Relaxed structures: Al4SiO8

Films of Al4SiO8 with (001) faces were cut to different thicknesses. Each has the bulk's composition, and bare surfaces. Indices refer to the conventional cell of the ordered crystal (C2/m). The in-plane lattice was held at the bulk's, and all atoms relaxed.

The (001) surface of Al4SiO8 (C2/m), 7.4 Å film, relaxed in PBEsol (GPAW):
13
Lattice="2.8754 0 0 -1.4377 5.9116 0 0 0 19.8174" pbc="T T F"
O 1.438 5.358 6.561
O 0 2.672 7.191
Al 1.438 3.804 7.334
Al 0 0.829 7.621
O 1.438 0.686 8.688
O 1.438 4.435 9.073
Si 0 5.259 9.909
O 0 0.172 10.744
O 0 3.922 11.129
Al 1.438 3.778 12.196
Al 0 0.803 12.484
O 1.438 1.935 12.626
O 1.438 5.161 13.256

The (001) surface of Al4SiO8 (C2/m), 14.8 Å film, relaxed in PBEsol (GPAW):
26
Lattice="2.8754 0 0 -1.4377 5.9116 0 0 0 27.1996" pbc="T T F"
O 1.438 5.344 6.532
O 0 2.704 7.185
Al 1.438 3.827 7.366
Al 0 0.853 7.531
O 1.438 0.699 8.571
O 1.438 4.455 9.134
Si 0 5.381 9.892
O 0 0.422 10.558
O 0 4.453 11.377
Al 0 1.313 12.064
O 1.438 2.288 12.203
Al 1.438 4.137 12.517
O 0 0.038 13.336
O 0 3.917 13.863
Al 0 5.729 14.683
O 1.438 1.668 14.997
Al 0 2.643 15.135
O 1.438 5.414 15.823
O 0 3.533 16.642
Si 1.438 4.486 17.308
O 0 5.412 18.066
O 1.438 3.257 18.629
Al 0 3.102 19.668
Al 1.438 0.128 19.834
O 0 1.251 20.014
O 0 4.523 20.668

The (001) surface of Al4SiO8 (C2/m), 22.1 Å film, relaxed in PBEsol (GPAW):
39
Lattice="2.8754 0 0 -1.4377 5.9116 0 0 0 34.5819" pbc="T T F"
O 1.438 5.327 6.518
O 0 2.69 7.173
Al 1.438 3.812 7.355
Al 0 0.838 7.514
O 1.438 0.683 8.552
O 1.438 4.441 9.125
Si 0 5.372 9.879
O 0 0.419 10.535
O 0 4.456 11.372
Al 0 1.326 12.031
O 1.438 2.293 12.18
Al 1.438 4.133 12.513
O 0 0.06 13.307
O 0 3.916 13.855
Al 0 5.76 14.628
O 1.438 1.7 15.032
Al 0 2.693 15.192
O 1.438 5.358 15.724
O 0 3.545 16.751
Si 1.438 4.607 17.291
O 0 5.669 17.831
O 1.438 3.856 18.858
Al 1.438 0.61 19.389
O 0 1.603 19.55
Al 0 3.454 19.954
O 0 5.299 20.727
O 1.438 3.243 21.275
Al 1.438 5.082 22.068
O 0 1.011 22.402
Al 1.438 1.977 22.551
O 0 4.758 23.21
O 1.438 2.884 24.047
Si 0 3.843 24.703
O 1.438 4.774 25.457
O 0 2.62 26.03
Al 1.438 2.465 27.068
Al 1.438 5.403 27.226
O 1.438 0.613 27.409
O 1.438 3.888 28.064
